Relaxed structures: CuZnSe2

Biaxial strain was applied to CuZnSe2 in the (0001) plane. Positive strain is tensile. Indices refer to the conventional cell of the ordered crystal (R3m). On the cubic axes of the simpler crystal in which Cu and Zn aren't told apart, (0001) is of the type {111}. The atoms and the rest of the lattice relaxed, so that the only stress is the imposed one.

CuZnSe2 (R3m), -2% biaxial strain in the (0001) plane, relaxed in r2SCAN (VASP):
{"group": "R3m", "cell": {"a": 3.837, "c": 19.711}, "sites": [["Cu", "3a", 0, 0, 0.6249], ["Se", "3a", 0, 0, 0.5033], ["Se", "3a", 0, 0, 0.9992], ["Zn", "3a", 0, 0, 0.1226]]}

CuZnSe2 (R3m), -2% biaxial strain in the (0001) plane, relaxed in PBE (VASP):
{"group": "R3m", "cell": {"a": 3.883, "c": 19.948}, "sites": [["Cu", "3a", 0, 0, 0.3751], ["Se", "3a", 0, 0, 0.0009], ["Se", "3a", 0, 0, 0.4965], ["Zn", "3a", 0, 0, 0.8774]]}

CuZnSe2 (R3m), -1% biaxial strain in the (0001) plane, relaxed in r2SCAN (VASP):
{"group": "R3m", "cell": {"a": 3.876, "c": 19.54}, "sites": [["Cu", "3a", 0, 0, 0.6256], ["Se", "3a", 0, 0, 0.5027], ["Se", "3a", 0, 0, 0.9985], ["Zn", "3a", 0, 0, 0.1232]]}

CuZnSe2 (R3m), -1% biaxial strain in the (0001) plane, relaxed in PBE (VASP):
{"group": "R3m", "cell": {"a": 3.923, "c": 19.774}, "sites": [["Cu", "3a", 0, 0, 0.6256], ["Se", "3a", 0, 0, 0.5029], ["Se", "3a", 0, 0, 0.9983], ["Zn", "3a", 0, 0, 0.1232]]}

CuZnSe2 (R3m), +1% biaxial strain in the (0001) plane, relaxed in r2SCAN (VASP):
{"group": "R3m", "cell": {"a": 3.954, "c": 19.21}, "sites": [["Cu", "3a", 0, 0, 0.3728], ["Se", "3a", 0, 0, 0.003], ["Se", "3a", 0, 0, 0.4984], ["Zn", "3a", 0, 0, 0.8757]]}

CuZnSe2 (R3m), +1% biaxial strain in the (0001) plane, relaxed in PBE (VASP):
{"group": "R3m", "cell": {"a": 4.002, "c": 19.438}, "sites": [["Cu", "3a", 0, 0, 0.6272], ["Se", "3a", 0, 0, 0.5018], ["Se", "3a", 0, 0, 0.9968], ["Zn", "3a", 0, 0, 0.1242]]}

CuZnSe2 (R3m), +2% biaxial strain in the (0001) plane, relaxed in r2SCAN (VASP):
{"group": "R3m", "cell": {"a": 3.993, "c": 19.052}, "sites": [["Cu", "3a", 0, 0, 0.3722], ["Se", "3a", 0, 0, 0.0037], ["Se", "3a", 0, 0, 0.499], ["Zn", "3a", 0, 0, 0.8751]]}

CuZnSe2 (R3m), +2% biaxial strain in the (0001) plane, relaxed in PBE (VASP):
{"group": "R3m", "cell": {"a": 4.042, "c": 19.284}, "sites": [["Cu", "3a", 0, 0, 0.6279], ["Se", "3a", 0, 0, 0.5013], ["Se", "3a", 0, 0, 0.9961], ["Zn", "3a", 0, 0, 0.1247]]}

CuZnSe2 (R3m), +2% biaxial strain in the (0001) plane, other dimensions held, relaxed in r2SCAN (VASP):
{"group": "R3m", "cell": {"a": 3.993, "c": 19.377}, "sites": [["Cu", "3a", 0, 0, 0.3728], ["Se", "3a", 0, 0, 0.003], ["Se", "3a", 0, 0, 0.4986], ["Zn", "3a", 0, 0, 0.8756]]}

CuZnSe2 (R3m), +2% biaxial strain in the (0001) plane, other dimensions held, relaxed in PBE (VASP):
{"group": "R3m", "cell": {"a": 4.042, "c": 19.603}, "sites": [["Cu", "3a", 0, 0, 0.6272], ["Se", "3a", 0, 0, 0.5017], ["Se", "3a", 0, 0, 0.9968], ["Zn", "3a", 0, 0, 0.1243]]}
